Relaxed structures: WSn3S5Se3

One point defect at a time was put into WSn3S5Se3: S vacancy (site 3 of 3); Se vacancy (site 2 of 3); W-on-Se antisite (site 2 of 3). The perfect cell has 24 atoms. Its lattice was held, and the atoms relaxed.

WSn3S5Se3 (Cm), relaxed in PBEsol:
{"group": "Cm", "cell": {"a": 12.737, "b": 7.541, "c": 7.303, "beta": 124.56}, "sites": [["S", "2a", 0.3721, 0.5, 0.1179], ["S", "4b", 0.1235, 0.2759, 0.6065], ["S", "4b", 0.1274, 0.2718, 0.1511], ["Se", "2a", 0.3628, 0, 0.6273], ["Se", "2a", 0.3721, 0.5, 0.6326], ["Se", "2a", 0.3879, 0, 0.111], ["Sn", "2a", 0.122, 0.5, 0.8801], ["Sn", "4b", 0.3722, 0.2473, 0.3606], ["W", "2a", 0.1368, 0.5, 0.3948]]}

A neutral S vacancy (site 3 of 3) in WSn3S5Se3 (Cm), 24-atom cell, relaxed in r2SCAN:
23
Lattice="2.1854 -3.8092 6.099 2.1854 3.8092 6.099 -10.6525 3.8092 6.0024" pbc="T T T"
Se 0.075 0 2.277
Sn -1.052 1.883 3.797
S -5.131 2.101 5.091
S 1.069 -1.705 5.233
S 1.069 1.705 5.233
S -2.08 0 5.288
Sn 0.026 0 6.828
Sn -6.36 3.809 6.794
Se -3.987 0 8.25
Se -4.135 3.809 8.298
Se 2.273 0 8.359
S -0.997 -1.71 8.453
S -0.997 1.71 8.453
S -7.637 2.083 8.518
Sn -5.266 1.926 9.834
W -8.354 3.809 9.825
Sn -5.266 5.693 9.834
W -2.183 0 9.87
Sn 1.133 1.926 9.896
S -2.945 1.708 11.19
Se 0.021 0 11.392
Se -6.594 3.809 11.476
S -5.452 1.726 14.617

A neutral S vacancy (site 3 of 3) in WSn3S5Se3 (Cm), 24-atom cell, relaxed in PBEsol:
23
Lattice="2.1746 -3.7705 6.0334 2.1746 3.7705 6.0334 -10.562 3.7705 5.9242" pbc="T T T"
Se 0.095 0 2.233
Sn -1.044 1.864 3.756
S -5.081 2.059 5.042
S 1.082 -1.7 5.172
S 1.082 1.7 5.172
S -2.094 0 5.25
Sn -6.295 3.77 6.718
Sn 0.033 0 6.754
Se -3.942 0 8.11
Se 2.303 0 8.249
Se -4.046 3.77 8.189
S -1 -1.707 8.361
S -1 1.707 8.361
S -7.581 2.041 8.396
W -2.164 0 9.749
Sn -5.217 1.9 9.721
W -8.276 3.77 9.712
Sn -5.217 5.641 9.721
Sn 1.131 1.907 9.79
S -2.906 1.711 11.075
Se 0.005 0 11.289
Se -6.538 3.77 11.382
S -5.407 1.729 14.43

A neutral Se vacancy (site 2 of 3) in WSn3S5Se3 (Cm), 24-atom cell, relaxed in r2SCAN:
23
Lattice="2.1854 -3.8092 6.099 2.1854 3.8092 6.099 -10.6525 3.8092 6.0024" pbc="T T T"
Se 0.26 0 2.149
Sn -1.085 1.855 3.812
S 1.295 -1.728 5.114
S 1.295 1.728 5.114
S -5.337 2.096 5.194
S -2.06 0 5.294
Sn 0.006 0 6.824
Sn -6.366 3.809 6.797
Se -4.184 0 8.348
Se -4.121 3.809 8.332
S -7.403 2.105 8.414
S -1.212 -1.708 8.544
S -1.212 1.708 8.544
W -8.637 3.809 9.81
W -1.979 0 9.866
Sn -5.291 1.893 9.878
Sn 1.1 1.954 9.911
Sn -5.291 5.726 9.878
S -3.152 1.713 11.293
S -6.291 0 11.364
Se -6.427 3.809 11.37
Se -0.159 0 11.475
S -5.218 1.704 14.513

A neutral Se vacancy (site 2 of 3) in WSn3S5Se3 (Cm), 24-atom cell, relaxed in PBEsol:
23
Lattice="2.1746 -3.7705 6.0334 2.1746 3.7705 6.0334 -10.562 3.7705 5.9242" pbc="T T T"
Se 0.267 0 2.087
Sn -1.074 1.843 3.76
S 1.297 -1.728 5.076
S 1.297 1.728 5.076
S -5.266 2.06 5.128
S -2.082 0 5.238
Sn -0.002 0 6.745
Sn -6.301 3.77 6.718
Se -4.117 0 8.227
Se -4.025 3.77 8.212
S -7.349 2.073 8.316
S -1.205 -1.714 8.434
S -1.205 1.714 8.434
W -8.563 3.77 9.687
W -1.95 0 9.766
Sn -5.235 1.874 9.761
Sn 1.101 1.927 9.793
Sn -5.235 5.667 9.761
S -3.092 1.711 11.162
S -6.253 0 11.251
Se -6.383 3.77 11.253
Se -0.152 0 11.392
S -5.174 1.698 14.349

A neutral W-on-Se antisite (site 2 of 3) in WSn3S5Se3 (Cm), 24-atom cell, relaxed in r2SCAN:
24
Lattice="2.1854 -3.8092 6.099 2.1854 3.8092 6.099 -10.6525 3.8092 6.0024" pbc="T T T"
Se 0.132 0 2.152
Sn -1.2 1.895 3.803
S 1.163 -1.723 5.103
S 1.163 1.723 5.103
S -5.346 2.068 5.224
S -2.148 0 5.28
Sn -6.376 3.809 6.744
Sn -0.105 0 6.842
Se -4.243 0 8.337
S -7.525 1.95 8.422
Se -4.235 3.809 8.408
S -1.271 -1.701 8.531
S -1.271 1.701 8.531
W -8.816 3.809 9.806
W -2.093 0 9.867
Sn -5.274 1.827 9.942
Sn 0.985 1.914 9.902
Sn -5.274 5.791 9.942
S -3.161 1.741 11.323
S -6.384 0 11.424
Se -0.212 0 11.467
Se -6.517 3.809 11.569
W -6.403 3.809 13.964
S -5.34 1.859 14.521

A neutral W-on-Se antisite (site 2 of 3) in WSn3S5Se3 (Cm), 24-atom cell, relaxed in PBEsol:
24
Lattice="2.1746 -3.7705 6.0334 2.1746 3.7705 6.0334 -10.562 3.7705 5.9242" pbc="T T T"
Se 0.175 0 2.054
Sn -1.144 1.914 3.699
S 1.182 -1.74 5.042
S 1.182 1.74 5.042
S -2.121 0 5.162
S -5.27 2.036 5.166
Sn -0.101 0 6.732
Sn -6.324 3.77 6.678
Se -4.199 0 8.233
S -7.471 1.913 8.349
Se -4.172 3.77 8.311
S -1.256 -1.701 8.406
S -1.256 1.701 8.406
W -2.071 0 9.746
Sn 1.031 1.857 9.732
W -8.722 3.77 9.668
Sn -5.233 1.814 9.858
Sn -5.233 5.727 9.858
S -3.096 1.735 11.199
S -6.367 0 11.334
Se -0.187 0 11.347
Se -6.507 3.77 11.509
W -6.446 3.77 13.909
S -5.296 1.857 14.383
